Relaxed structures: PbSiC2

Films of PbSiC2 with (11-20) faces were cut to different thicknesses. Each has the bulk's composition, and bare surfaces. Indices refer to the conventional cell of the ordered crystal (R3m). The in-plane lattice was held at the bulk's, and all atoms relaxed.

PbSiC2 (R3m), relaxed in PBEsol (VASP):
{"group": "R3m", "cell": {"a": 3.388, "c": 16.873}, "sites": [["C", "3a", 0, 0, 0.5118], ["C", "3a", 0, 0, 0.9858], ["Pb", "3a", 0, 0, 0.3755], ["Si", "3a", 0, 0, 0.877]]}

The (11-20) surface of PbSiC2 (R3m), 5.1 Å film, relaxed in PBEsol (VASP):
12
Lattice="5.9546 -0.0003 0 -1.9274 5.5426 0 0 0 16.3878" pbc="T T F"
Pb 4.949 0.673 6.204
C -0.7 2.959 6.256
Si 0.885 3.512 6.86
C 1.101 5.265 7.457
C 0.048 0.162 8.194
Si 1.712 0.807 8.194
C 1.865 2.619 8.194
Pb 4.083 3.462 8.194
C 1.101 5.265 8.93
Si 0.885 3.512 9.528
C -0.7 2.959 10.132
Pb 4.949 0.673 10.183

The (11-20) surface of PbSiC2 (R3m), 6.8 Å film, relaxed in PBEsol (VASP):
16
Lattice="5.9546 -0.0003 0 -1.9274 5.5426 0 0 0 18.0817" pbc="T T F"
Pb 4.541 0.37 5.694
C 0.779 5.217 6.871
Si 0.866 3.421 7.071
C -0.362 1.973 7.181
Pb 3.995 3.865 7.883
C 0.134 0.995 8.051
Si 2.1 0.801 8.213
C 2.043 2.756 8.333
C 1.08 5.528 9.749
Si 1.136 3.572 9.869
C -0.829 3.767 10.031
Pb 4.958 1.094 10.199
C -1.326 4.744 10.901
Si 1.83 0.65 11.011
C 1.743 2.445 11.211
Pb 3.577 3.141 12.388

The (11-20) surface of PbSiC2 (R3m), 8.5 Å film, relaxed in PBEsol (VASP):
20
Lattice="5.9546 -0.0003 0 -1.9274 5.5426 0 0 0 19.7756" pbc="T T F"
Pb 5.008 0.505 5.868
C -0.605 2.692 6.505
C 1.048 5.375 7.006
Si 0.83 3.59 7.073
C 0.117 0.228 8.044
Pb 3.978 3.536 8.046
Si 1.924 0.704 8.241
C 1.878 2.667 8.316
Pb 4.907 0.743 9.888
C -0.796 2.954 9.888
Si 0.992 3.495 9.888
C 0.815 5.481 9.888
Si 1.924 0.704 11.534
C 1.878 2.667 11.46
C 0.117 0.228 11.731
Pb 3.978 3.536 11.73
Si 0.83 3.59 12.703
C 1.048 5.375 12.77
C -0.605 2.692 13.27
Pb 5.008 0.505 13.908

The (11-20) surface of PbSiC2 (R3m), 10.2 Å film, relaxed in PBEsol (VASP):
24
Lattice="5.9546 -0.0003 0 -1.9274 5.5426 0 0 0 21.4696" pbc="T T F"
Pb 4.471 0.249 5.615
C -0.245 1.846 6.992
C 0.847 5.155 6.97
Si 0.889 3.353 7.153
Pb 4.003 3.74 7.825
C 0.198 0.86 7.866
Si 2.07 0.728 8.299
C 2.019 2.703 8.469
C -0.812 3.184 9.796
Pb 4.895 0.948 9.854
Si 1.023 3.562 9.949
C 0.819 5.541 9.942
Si 1.987 0.791 11.521
C 1.783 2.769 11.528
Pb 3.932 3.719 11.616
C 0.152 0.413 11.674
C 1.056 5.474 13.001
Si 1.107 3.499 13.171
Pb 4.966 0.969 13.645
C -0.765 3.632 13.603
Si 1.853 0.582 14.316
C 1.811 2.383 14.499
C -1.208 4.618 14.478
Pb 3.508 3.02 15.855
